Relaxed structures: TiPd7

Biaxial strain was applied to TiPd7 in the (001) plane. Positive strain is tensile. The atoms and the rest of the lattice relaxed, so that the only stress is the imposed one.

TiPd7 (Fm-3m), relaxed in r2SCAN+SOC:
{"group": "Fm-3m", "cell": {"a": 7.807}, "sites": [["Pd", "4b", 0, 0, 0.5], ["Pd", "24d", 0, 0.25, 0.25], ["Ti", "4a", 0, 0, 0]]}

TiPd7 (Fm-3m), relaxed in HISS:
{"group": "Fm-3m", "cell": {"a": 7.795}, "sites": [["Pd", "4b", 0, 0, 0.5], ["Pd", "24d", 0, 0.25, 0.25], ["Ti", "4a", 0, 0, 0]]}

TiPd7 (Fm-3m), -1.5% biaxial strain in the (001) plane, relaxed in r2SCAN:
{"group": "I4/mmm", "cell": {"a": 5.437, "c": 7.976}, "sites": [["Pd", "2b", 0, 0, 0.5], ["Pd", "4c", 0, 0.5, 0], ["Pd", "8f", 0.25, 0.25, 0.25], ["Ti", "2a", 0, 0, 0]]}

TiPd7 (Fm-3m), -1.5% biaxial strain in the (001) plane, relaxed in PBEsol:
{"group": "I4/mmm", "cell": {"a": 5.397, "c": 7.909}, "sites": [["Pd", "2b", 0, 0, 0.5], ["Pd", "4c", 0, 0.5, 0], ["Pd", "8f", 0.25, 0.25, 0.25], ["Ti", "2a", 0, 0, 0]]}

TiPd7 (Fm-3m), -1.5% biaxial strain in the (001) plane, relaxed in r2SCAN+SOC:
{"group": "I4/mmm", "cell": {"a": 5.438, "c": 7.974}, "sites": [["Pd", "2b", 0, 0, 0.5], ["Pd", "4c", 0, 0.5, 0], ["Pd", "8f", 0.25, 0.25, 0.25], ["Ti", "2a", 0, 0, 0]]}

TiPd7 (Fm-3m), -1.5% biaxial strain in the (001) plane, relaxed in HSE06:
{"group": "I4/mmm", "cell": {"a": 5.435, "c": 7.964}, "sites": [["Pd", "2b", 0, 0, 0.5], ["Pd", "4c", 0, 0.5, 0], ["Pd", "8f", 0.25, 0.25, 0.25], ["Ti", "2a", 0, 0, 0]]}

TiPd7 (Fm-3m), -1.5% biaxial strain in the (001) plane, relaxed in HISS:
{"group": "I4/mmm", "cell": {"a": 5.429, "c": 7.947}, "sites": [["Pd", "2b", 0, 0, 0.5], ["Pd", "4c", 0, 0.5, 0], ["Pd", "8f", 0.25, 0.25, 0.25], ["Ti", "2a", 0, 0, 0]]}

TiPd7 (Fm-3m), +1.5% biaxial strain in the (001) plane, relaxed in r2SCAN:
{"group": "I4/mmm", "cell": {"a": 5.603, "c": 7.641}, "sites": [["Pd", "2b", 0, 0, 0.5], ["Pd", "4c", 0, 0.5, 0], ["Pd", "8f", 0.25, 0.25, 0.25], ["Ti", "2a", 0, 0, 0]]}

TiPd7 (Fm-3m), +1.5% biaxial strain in the (001) plane, relaxed in PBEsol:
{"group": "I4/mmm", "cell": {"a": 5.561, "c": 7.587}, "sites": [["Pd", "2b", 0, 0, 0.5], ["Pd", "4c", 0, 0.5, 0], ["Pd", "8f", 0.25, 0.25, 0.25], ["Ti", "2a", 0, 0, 0]]}

TiPd7 (Fm-3m), +1.5% biaxial strain in the (001) plane, relaxed in r2SCAN+SOC:
{"group": "I4/mmm", "cell": {"a": 5.603, "c": 7.643}, "sites": [["Pd", "2b", 0, 0, 0.5], ["Pd", "4c", 0, 0.5, 0], ["Pd", "8f", 0.25, 0.25, 0.25], ["Ti", "2a", 0, 0, 0]]}

TiPd7 (Fm-3m), +1.5% biaxial strain in the (001) plane, relaxed in HSE06:
{"group": "I4/mmm", "cell": {"a": 5.601, "c": 7.652}, "sites": [["Pd", "2b", 0, 0, 0.5], ["Pd", "4c", 0, 0.5, 0], ["Pd", "8f", 0.25, 0.25, 0.25], ["Ti", "2a", 0, 0, 0]]}

TiPd7 (Fm-3m), +1.5% biaxial strain in the (001) plane, relaxed in HISS:
{"group": "I4/mmm", "cell": {"a": 5.595, "c": 7.648}, "sites": [["Pd", "2b", 0, 0, 0.5], ["Pd", "4c", 0, 0.5, 0], ["Pd", "8f", 0.25, 0.25, 0.25], ["Ti", "2a", 0, 0, 0]]}

TiPd7 (Fm-3m), +3% biaxial strain in the (001) plane, relaxed in r2SCAN:
{"group": "I4/mmm", "cell": {"a": 5.685, "c": 7.484}, "sites": [["Pd", "2b", 0, 0, 0.5], ["Pd", "4c", 0, 0.5, 0], ["Pd", "8f", 0.25, 0.25, 0.25], ["Ti", "2a", 0, 0, 0]]}

TiPd7 (Fm-3m), +3% biaxial strain in the (001) plane, relaxed in PBEsol:
{"group": "I4/mmm", "cell": {"a": 5.643, "c": 7.431}, "sites": [["Pd", "2b", 0, 0, 0.5], ["Pd", "4c", 0, 0.5, 0], ["Pd", "8f", 0.25, 0.25, 0.25], ["Ti", "2a", 0, 0, 0]]}

TiPd7 (Fm-3m), +3% biaxial strain in the (001) plane, relaxed in r2SCAN+SOC:
{"group": "I4/mmm", "cell": {"a": 5.686, "c": 7.486}, "sites": [["Pd", "2b", 0, 0, 0.5], ["Pd", "4c", 0, 0.5, 0], ["Pd", "8f", 0.25, 0.25, 0.25], ["Ti", "2a", 0, 0, 0]]}

TiPd7 (Fm-3m), +3% biaxial strain in the (001) plane, relaxed in HSE06:
{"group": "I4/mmm", "cell": {"a": 5.683, "c": 7.498}, "sites": [["Pd", "2b", 0, 0, 0.5], ["Pd", "4c", 0, 0.5, 0], ["Pd", "8f", 0.25, 0.25, 0.25], ["Ti", "2a", 0, 0, 0]]}

TiPd7 (Fm-3m), +3% biaxial strain in the (001) plane, relaxed in HISS:
{"group": "I4/mmm", "cell": {"a": 5.678, "c": 7.495}, "sites": [["Pd", "2b", 0, 0, 0.5], ["Pd", "4c", 0, 0.5, 0], ["Pd", "8f", 0.25, 0.25, 0.25], ["Ti", "2a", 0, 0, 0]]}

TiPd7 (Fm-3m), +3% biaxial strain in the (001) plane, other dimensions held, relaxed in r2SCAN:
{"group": "I4/mmm", "cell": {"a": 5.685, "c": 7.806}, "sites": [["Pd", "2b", 0, 0, 0.5], ["Pd", "4c", 0, 0.5, 0], ["Pd", "8f", 0.25, 0.25, 0.25], ["Ti", "2a", 0, 0, 0]]}

TiPd7 (Fm-3m), +3% biaxial strain in the (001) plane, other dimensions held, relaxed in PBEsol:
{"group": "I4/mmm", "cell": {"a": 5.643, "c": 7.748}, "sites": [["Pd", "2b", 0, 0, 0.5], ["Pd", "4c", 0, 0.5, 0], ["Pd", "8f", 0.25, 0.25, 0.25], ["Ti", "2a", 0, 0, 0]]}

TiPd7 (Fm-3m), +3% biaxial strain in the (001) plane, other dimensions held, relaxed in r2SCAN+SOC:
{"group": "I4/mmm", "cell": {"a": 5.686, "c": 7.807}, "sites": [["Pd", "2b", 0, 0, 0.5], ["Pd", "4c", 0, 0.5, 0], ["Pd", "8f", 0.25, 0.25, 0.25], ["Ti", "2a", 0, 0, 0]]}

TiPd7 (Fm-3m), +3% biaxial strain in the (001) plane, other dimensions held, relaxed in HSE06:
{"group": "I4/mmm", "cell": {"a": 5.683, "c": 7.803}, "sites": [["Pd", "2b", 0, 0, 0.5], ["Pd", "4c", 0, 0.5, 0], ["Pd", "8f", 0.25, 0.25, 0.25], ["Ti", "2a", 0, 0, 0]]}

TiPd7 (Fm-3m), +3% biaxial strain in the (001) plane, other dimensions held, relaxed in HISS:
{"group": "I4/mmm", "cell": {"a": 5.678, "c": 7.795}, "sites": [["Pd", "2b", 0, 0, 0.5], ["Pd", "4c", 0, 0.5, 0], ["Pd", "8f", 0.25, 0.25, 0.25], ["Ti", "2a", 0, 0, 0]]}
